Relaxed structures: Si4C3Ge

Hydrostatic pressure was applied to Si4C3Ge. The atoms and the lattice relaxed at each pressure.

Si4C3Ge (I-42m), relaxed in HSE06 (VASP):
{"group": "I-42m", "cell": {"a": 4.657, "c": 9.197}, "sites": [["C", "2a", 0, 0, 0], ["C", "4d", 0, 0.5, 0.25], ["Ge", "2b", 0, 0, 0.5], ["Si", "8i", 0.2185, 0.2185, 0.8637]]}

Si4C3Ge (I-42m), relaxed in PBEsol (VASP):
{"group": "I-42m", "cell": {"a": 4.663, "c": 9.198}, "sites": [["C", "2a", 0, 0, 0], ["C", "4d", 0, 0.5, 0.25], ["Ge", "2b", 0, 0, 0.5], ["Si", "8i", 0.2178, 0.2178, 0.8632]]}

Si4C3Ge (I-42m), relaxed in TM (VASP):
{"group": "I-42m", "cell": {"a": 4.648, "c": 9.17}, "sites": [["C", "2a", 0, 0, 0], ["C", "4d", 0, 0.5, 0.25], ["Ge", "2b", 0, 0, 0.5], ["Si", "8i", 0.2174, 0.2174, 0.8631]]}

Si4C3Ge (I-42m), at 2.5 GPa, relaxed in HSE06 (VASP):
{"group": "I-42m", "cell": {"a": 4.636, "c": 9.152}, "sites": [["C", "2a", 0, 0, 0], ["C", "4d", 0, 0.5, 0.25], ["Ge", "2b", 0, 0, 0.5], ["Si", "8i", 0.2183, 0.2183, 0.8635]]}

Si4C3Ge (I-42m), at 2.5 GPa, relaxed in PBEsol (VASP):
{"group": "I-42m", "cell": {"a": 4.641, "c": 9.152}, "sites": [["C", "2a", 0, 0, 0], ["C", "4d", 0, 0.5, 0.25], ["Ge", "2b", 0, 0, 0.5], ["Si", "8i", 0.2176, 0.2176, 0.863]]}

Si4C3Ge (I-42m), at 2.5 GPa, relaxed in r2SCAN (VASP):
{"group": "I-42m", "cell": {"a": 4.643, "c": 9.18}, "sites": [["C", "2a", 0, 0, 0], ["C", "4d", 0, 0.5, 0.25], ["Ge", "2b", 0, 0, 0.5], ["Si", "8i", 0.2188, 0.2188, 0.8638]]}

Si4C3Ge (I-42m), at 2.5 GPa, relaxed in TM (VASP):
{"group": "I-42m", "cell": {"a": 4.628, "c": 9.117}, "sites": [["C", "2a", 0, 0, 0], ["C", "4d", 0, 0.5, 0.25], ["Ge", "2b", 0, 0, 0.5], ["Si", "8i", 0.2171, 0.2171, 0.8629]]}

Si4C3Ge (I-42m), at 5 GPa, relaxed in HSE06 (VASP):
{"group": "I-42m", "cell": {"a": 4.616, "c": 9.109}, "sites": [["C", "2a", 0, 0, 0], ["C", "4d", 0, 0.5, 0.25], ["Ge", "2b", 0, 0, 0.5], ["Si", "8i", 0.2181, 0.2181, 0.8633]]}

Si4C3Ge (I-42m), at 5 GPa, relaxed in PBEsol (VASP):
{"group": "I-42m", "cell": {"a": 4.62, "c": 9.107}, "sites": [["C", "2a", 0, 0, 0], ["C", "4d", 0, 0.5, 0.25], ["Ge", "2b", 0, 0, 0.5], ["Si", "8i", 0.2174, 0.2174, 0.8628]]}

Si4C3Ge (I-42m), at 5 GPa, relaxed in r2SCAN (VASP):
{"group": "I-42m", "cell": {"a": 4.622, "c": 9.136}, "sites": [["C", "2a", 0, 0, 0], ["C", "4d", 0, 0.5, 0.25], ["Ge", "2b", 0, 0, 0.5], ["Si", "8i", 0.2186, 0.2186, 0.8636]]}

Si4C3Ge (I-42m), at 5 GPa, relaxed in TM (VASP):
{"group": "I-42m", "cell": {"a": 4.608, "c": 9.067}, "sites": [["C", "2a", 0, 0, 0], ["C", "4d", 0, 0.5, 0.25], ["Ge", "2b", 0, 0, 0.5], ["Si", "8i", 0.217, 0.217, 0.8627]]}

Si4C3Ge (I-42m), at 7.5 GPa, relaxed in HSE06 (VASP):
{"group": "I-42m", "cell": {"a": 4.597, "c": 9.068}, "sites": [["C", "2a", 0, 0, 0], ["C", "4d", 0, 0.5, 0.25], ["Ge", "2b", 0, 0, 0.5], ["Si", "8i", 0.2179, 0.2179, 0.8632]]}

Si4C3Ge (I-42m), at 7.5 GPa, relaxed in PBEsol (VASP):
{"group": "I-42m", "cell": {"a": 4.601, "c": 9.064}, "sites": [["C", "2a", 0, 0, 0], ["C", "4d", 0, 0.5, 0.25], ["Ge", "2b", 0, 0, 0.5], ["Si", "8i", 0.2172, 0.2172, 0.8627]]}

Si4C3Ge (I-42m), at 7.5 GPa, relaxed in r2SCAN (VASP):
{"group": "I-42m", "cell": {"a": 4.603, "c": 9.095}, "sites": [["C", "2a", 0, 0, 0], ["C", "4d", 0, 0.5, 0.25], ["Ge", "2b", 0, 0, 0.5], ["Si", "8i", 0.2184, 0.2184, 0.8635]]}

Si4C3Ge (I-42m), at 7.5 GPa, relaxed in TM (VASP):
{"group": "I-42m", "cell": {"a": 4.589, "c": 9.028}, "sites": [["C", "2a", 0, 0, 0], ["C", "4d", 0, 0.5, 0.25], ["Ge", "2b", 0, 0, 0.5], ["Si", "8i", 0.2167, 0.2167, 0.8625]]}
